Computed properties of Nb8As5P3 (P1)

Nb8As5P3 was modelled from NbP (I41md) by replacing 62.5% of the P by As in an ordered pattern.

How was it computed?
PBE: plane-wave DFT (VASP), gave the structure
PET-OMAD-S: machine-learned potential, relaxed for itself

Computing times, on virtual CPUs of a shared server
Method | k-points | One run
PBE (VASP) | 5×5×5 | 2.7 min on 12 CPUs
PET-OMAD-S | n/a | under 1 s on 1 CPU
One run is the wall time to compute the 16-atom cell from scratch, at fixed geometry with those k-points, plus any analysis of its bands, orbitals and charges, which differs between methods.

The density of states is a broadened average over interpolated bands, and can be 20% or more from the value at the Fermi level itself. The formation energy's elemental references include orthorhombic P.

Where are the atoms?
The crystal is triclinic (P1). Its primitive cell in fractional coordinates:
a, b, c = 6.296, 6.861, 6.841 Å; α, β, γ = 89.99°, 105.75°, 105.79°
As 0.1618 0.5379 0.5402
As 0.164 0.5436 0.0413
As 0.1683 0.0447 0.5421
As 0.6637 0.6663 0.9181
As 0.67 0.167 0.418
P 0.1652 0.0392 0.0414
P 0.6641 0.6667 0.4144
P 0.6617 0.1649 0.915
Nb 0.9975 0.7542 0.7478
Nb 0.998 0.7546 0.2512
Nb 0.9986 0.2444 0.76
Nb 0.9983 0.2441 0.2392
Nb 0.5045 0.8749 0.6255
Nb 0.4996 0.88 0.125
Nb 0.5069 0.3779 0.6261
Nb 0.4998 0.3699 0.1251

What is known of its stability?
At 0 K, PET-OMAD-S finds no imaginary vibration at the zone centre. Its PBE energy of mixing from NbP and NbAs in the I41md structure is +13 meV/atom.

What does the calculation predict?
Property | Method and value
Formation energy (eV/atom) | PBE gives −0.806, PET-OMAD-S gives −0.865
Volume per atom (Å³) | PBE gives 17.05, PET-OMAD-S gives 16.60
Bulk modulus (GPa) | PET-OMAD-S gives 165
Density of states within 0.4 eV of E_F (states/eV per atom) | PBE gives 0.29

It has no band gap in PBE, and the states at the Fermi level are mainly Nb d.